Relaxed structures: Ti2Mo2SSe7

In Ti2Mo2SSe7, every Ti atom was replaced by V, Nb, Sn or W. Each began in the structure of Ti2Mo2SSe7, and the atoms and the lattice relaxed within its symmetry.

Ti2Mo2SSe7 (P3m1), relaxed in r2SCAN+rVV10:
{"group": "P3m1", "cell": {"a": 3.371, "c": 25.695}, "sites": [["Mo", "1c", "2/3", "1/3", 0.124], ["Mo", "1c", "2/3", "1/3", 0.6295], ["S", "1a", 0, 0, 0.687], ["Se", "1a", 0, 0, 0.0605], ["Se", "1a", 0, 0, 0.1877], ["Se", "1a", 0, 0, 0.5652], ["Se", "1c", "2/3", "1/3", 0.3131], ["Se", "1c", "2/3", "1/3", 0.4399], ["Se", "1c", "2/3", "1/3", 0.8089], ["Se", "1c", "2/3", "1/3", 0.9356], ["Ti", "1a", 0, 0, 0.3764], ["Ti", "1a", 0, 0, 0.8722]]}

Ti2Mo2SSe7 (P3m1), relaxed in rVV10:
{"group": "P3m1", "cell": {"a": 3.417, "c": 25.699}, "sites": [["Mo", "1c", "2/3", "1/3", 0.1237], ["Mo", "1c", "2/3", "1/3", 0.63], ["S", "1a", 0, 0, 0.688], ["Se", "1a", 0, 0, 0.059], ["Se", "1a", 0, 0, 0.1886], ["Se", "1a", 0, 0, 0.5644], ["Se", "1c", "2/3", "1/3", 0.3123], ["Se", "1c", "2/3", "1/3", 0.441], ["Se", "1c", "2/3", "1/3", 0.8079], ["Se", "1c", "2/3", "1/3", 0.9364], ["Ti", "1a", 0, 0, 0.3765], ["Ti", "1a", 0, 0, 0.872]]}

V2Mo2SSe7 (P3m1), spin-polarized, relaxed in r2SCAN+rVV10:
{"group": "P3m1", "cell": {"a": 3.299, "c": 25.754}, "sites": [["Mo", "1c", "2/3", "1/3", 0.1243], ["Mo", "1c", "2/3", "1/3", 0.6294], ["S", "1a", 0, 0, 0.6877], ["Se", "1a", 0, 0, 0.0598], ["Se", "1a", 0, 0, 0.1887], ["Se", "1a", 0, 0, 0.5645], ["Se", "1c", "2/3", "1/3", 0.3148], ["Se", "1c", "2/3", "1/3", 0.4382], ["Se", "1c", "2/3", "1/3", 0.8103], ["Se", "1c", "2/3", "1/3", 0.9338], ["V", "1a", 0, 0, 0.3765], ["V", "1a", 0, 0, 0.872]]}

V2Mo2SSe7 (P3m1), spin-polarized, relaxed in rVV10:
{"group": "P3m1", "cell": {"a": 3.346, "c": 25.756}, "sites": [["Mo", "1c", "2/3", "1/3", 0.1241], ["Mo", "1c", "2/3", "1/3", 0.6299], ["S", "1a", 0, 0, 0.6888], ["Se", "1a", 0, 0, 0.0585], ["Se", "1a", 0, 0, 0.1897], ["Se", "1a", 0, 0, 0.5636], ["Se", "1c", "2/3", "1/3", 0.3139], ["Se", "1c", "2/3", "1/3", 0.4393], ["Se", "1c", "2/3", "1/3", 0.8092], ["Se", "1c", "2/3", "1/3", 0.9346], ["V", "1a", 0, 0, 0.3765], ["V", "1a", 0, 0, 0.8718]]}

Nb2Mo2SSe7 (P3m1), relaxed in r2SCAN+rVV10:
{"group": "P3m1", "cell": {"a": 3.366, "c": 25.808}, "sites": [["Mo", "1c", "2/3", "1/3", 0.1244], ["Mo", "1c", "2/3", "1/3", 0.6291], ["Nb", "1a", 0, 0, 0.3763], ["Nb", "1a", 0, 0, 0.8724], ["S", "1a", 0, 0, 0.6864], ["Se", "1a", 0, 0, 0.061], ["Se", "1a", 0, 0, 0.1878], ["Se", "1a", 0, 0, 0.5651], ["Se", "1c", "2/3", "1/3", 0.3107], ["Se", "1c", "2/3", "1/3", 0.4421], ["Se", "1c", "2/3", "1/3", 0.8067], ["Se", "1c", "2/3", "1/3", 0.9382]]}

Nb2Mo2SSe7 (P3m1), relaxed in rVV10:
{"group": "P3m1", "cell": {"a": 3.411, "c": 25.903}, "sites": [["Mo", "1c", "2/3", "1/3", 0.1242], ["Mo", "1c", "2/3", "1/3", 0.6295], ["Nb", "1a", 0, 0, 0.3764], ["Nb", "1a", 0, 0, 0.8722], ["S", "1a", 0, 0, 0.6872], ["Se", "1a", 0, 0, 0.0599], ["Se", "1a", 0, 0, 0.1886], ["Se", "1a", 0, 0, 0.5644], ["Se", "1c", "2/3", "1/3", 0.3098], ["Se", "1c", "2/3", "1/3", 0.4432], ["Se", "1c", "2/3", "1/3", 0.8055], ["Se", "1c", "2/3", "1/3", 0.9389]]}

Sn2Mo2SSe7 (P3m1), relaxed in r2SCAN+rVV10 (doubtful: two programs disagree under rVV10):
{"group": "P3m1", "cell": {"a": 3.516, "c": 25.461}, "sites": [["Mo", "1c", "2/3", "1/3", 0.1244], ["Mo", "1c", "2/3", "1/3", 0.6293], ["S", "1a", 0, 0, 0.6859], ["Se", "1a", 0, 0, 0.0618], ["Se", "1a", 0, 0, 0.1869], ["Se", "1a", 0, 0, 0.5661], ["Se", "1c", "2/3", "1/3", 0.3079], ["Se", "1c", "2/3", "1/3", 0.445], ["Se", "1c", "2/3", "1/3", 0.8035], ["Se", "1c", "2/3", "1/3", 0.9408], ["Sn", "1a", 0, 0, 0.3764], ["Sn", "1a", 0, 0, 0.872]]}

Sn2Mo2SSe7 (P3m1), relaxed in rVV10 (doubtful: two programs disagree under rVV10):
{"group": "P3m1", "cell": {"a": 3.57, "c": 25.534}, "sites": [["Mo", "1c", "2/3", "1/3", 0.1237], ["Mo", "1c", "2/3", "1/3", 0.6302], ["S", "1a", 0, 0, 0.6869], ["Se", "1a", 0, 0, 0.0604], ["Se", "1a", 0, 0, 0.1872], ["Se", "1a", 0, 0, 0.5658], ["Se", "1c", "2/3", "1/3", 0.3053], ["Se", "1c", "2/3", "1/3", 0.448], ["Se", "1c", "2/3", "1/3", 0.8009], ["Se", "1c", "2/3", "1/3", 0.9432], ["Sn", "1a", 0, 0, 0.3765], ["Sn", "1a", 0, 0, 0.8719]]}

W2Mo2SSe7 (P3m1), relaxed in rVV10:
{"group": "P3m1", "cell": {"a": 3.336, "c": 26.132}, "sites": [["Mo", "1c", "2/3", "1/3", 0.1242], ["Mo", "1c", "2/3", "1/3", 0.6296], ["S", "1a", 0, 0, 0.6879], ["Se", "1a", 0, 0, 0.0594], ["Se", "1a", 0, 0, 0.189], ["Se", "1a", 0, 0, 0.5643], ["Se", "1c", "2/3", "1/3", 0.3115], ["Se", "1c", "2/3", "1/3", 0.4418], ["Se", "1c", "2/3", "1/3", 0.8068], ["Se", "1c", "2/3", "1/3", 0.937], ["W", "1a", 0, 0, 0.3766], ["W", "1a", 0, 0, 0.8719]]}

Sn2Mo2SSe7 (P3m1), held on the lattice of Ti2Mo2SSe7, relaxed in r2SCAN+rVV10:
{"group": "P3m1", "cell": {"a": 3.371, "c": 25.691}, "sites": [["Mo", "1c", "2/3", "1/3", 0.124], ["Mo", "1c", "2/3", "1/3", 0.6296], ["S", "1a", 0, 0, 0.687], ["Se", "1a", 0, 0, 0.0605], ["Se", "1a", 0, 0, 0.1874], ["Se", "1a", 0, 0, 0.5656], ["Se", "1c", "2/3", "1/3", 0.3048], ["Se", "1c", "2/3", "1/3", 0.4483], ["Se", "1c", "2/3", "1/3", 0.8006], ["Se", "1c", "2/3", "1/3", 0.9436], ["Sn", "1a", 0, 0, 0.3765], ["Sn", "1a", 0, 0, 0.872]]}

Sn2Mo2SSe7 (P3m1), held on the lattice of Ti2Mo2SSe7, relaxed in rVV10:
{"group": "P3m1", "cell": {"a": 3.417, "c": 25.699}, "sites": [["Mo", "1c", "2/3", "1/3", 0.124], ["Mo", "1c", "2/3", "1/3", 0.63], ["S", "1a", 0, 0, 0.6876], ["Se", "1a", 0, 0, 0.0596], ["Se", "1a", 0, 0, 0.1883], ["Se", "1a", 0, 0, 0.5648], ["Se", "1c", "2/3", "1/3", 0.3005], ["Se", "1c", "2/3", "1/3", 0.4528], ["Se", "1c", "2/3", "1/3", 0.7962], ["Se", "1c", "2/3", "1/3", 0.9477], ["Sn", "1a", 0, 0, 0.3767], ["Sn", "1a", 0, 0, 0.8718]]}
